Tetragonal CdZn3O4 from first principles

CdZn3O4 was modelled from MgZn3O4 (I-42m; itself made from ZnO by substitution) by replacing Mg by Cd.

How was it computed?
r2SCAN: meta-GGA DFT (VASP), gave the structure
PBEsol: plane-wave DFT (VASP), relaxed for itself
MACE-MPA-0: machine-learned potential, relaxed for itself

Computing times, on virtual CPUs of a shared server
Method | k-points | One run
r2SCAN (VASP) | 8×8×8 | not given
r2SCAN (GPAW) | 8×8×8 | 9.3 min on 8 CPUs
PBEsol (VASP) | 8×8×8 | not given
TPSS (VASP) | 8×8×8 | not given
MACE-MPA-0 | n/a | under 1 s on 1 CPU
One run is the wall time to compute the 8-atom cell from scratch, at fixed geometry with those k-points, plus any analysis of its bands, orbitals and charges, which differs between methods.

Where are the atoms?
The crystal is tetragonal (I-42m). Its primitive cell in JSON:
{"lattice_angstrom": [[-2.3548, 2.3548, 4.6466], [2.3548, -2.3548, 4.6466], [2.3548, 2.3548, -4.6466]], "species": ["O", "O", "O", "O", "Cd", "Zn", "Zn", "Zn"], "fractional": [[0.3639, 0.3639, 0.4589], [0.095, 0.6361, 0.0], [0.905, 0.905, 0.5411], [0.6361, 0.095, 0.0], [0.5, 0.5, 0.0], [0.75, 0.25, 0.5], [0.25, 0.75, 0.5], [0.0, 0.0, 0.0]]}

What does the calculation predict?
Property | r2SCAN | PBEsol | MACE-MPA-0
Band gap (eV) | 0.69 | 0.20 | n/a
Formation energy (eV/atom) | −1.519 | −1.353 | −1.449
Volume per atom (Å³) | 12.88 | 12.82 | 13.42
Bulk modulus (GPa) | n/a | 134 | 117
Harmonic-mean electron mass (m_e) | 0.130 | n/a | n/a

In r2SCAN the gap is direct; the valence edge is mainly O p and Zn d; the conduction edge is mainly Zn s and O s.

What is known of its stability?
At 0 K, PBEsol finds no imaginary vibration at the zone centre.